Crystal record: CuGaBTe4 (I-4)

The starting structure is that of ZnGa2S4 (I-42m), with half of the Ga replaced by B and Zn replaced by Cu and S replaced by Te in one ordered arrangement.

How was it computed?
Structure relaxed by PBE in the program GPAW. Relaxed separately: the machine-learned potential PET-OMAD-S.

Computing times, on virtual CPUs of a shared server
Method | k-points | One run
PBE (GPAW) | 9×9×9 | 2.7 min on 6 CPUs
r2SCAN+D3(BJ) (GPAW) | 9×9×9 | 5.4 min on 8 CPUs
PET-OMAD-S | n/a | under 1 s on 1 CPU
One run is the wall time to compute the 7-atom cell from scratch, at fixed geometry with those k-points, plus any analysis of its bands, orbitals and charges, which differs between methods.

The density of states is a broadened average over interpolated bands, and can be 20% or more from the value at the Fermi level itself.

What does the calculation predict?
Property | PBE | PET-OMAD-S
Formation energy (eV/atom) | −0.023 | 0.015
Volume per atom (Å³) | 26.46 | 25.10
Bulk modulus (GPa) | n/a | 43
Density of states at E_F (states/eV per atom) | 0.39 | n/a
Shear modulus (GPa) | n/a | 18
Highest phonon at Γ (cm⁻¹) | n/a | 558

It has no band gap in PBE, and the states at the Fermi level are mainly Te p.

What is known of its stability?
At 0 K, local-orbital AM05 in the program SIESTA finds no imaginary vibration at the zone centre.

Where are the atoms?
Tetragonal, I-4 (No. 82), with a = 5.542 Å, c = 12.062 Å
B 2c (0, 1/2, 1/4)
Cu 2b (0, 0, 1/2)
Ga 2d (1/2, 0, 1/4)
Te 8g (0.238, 0.296, 0.3750)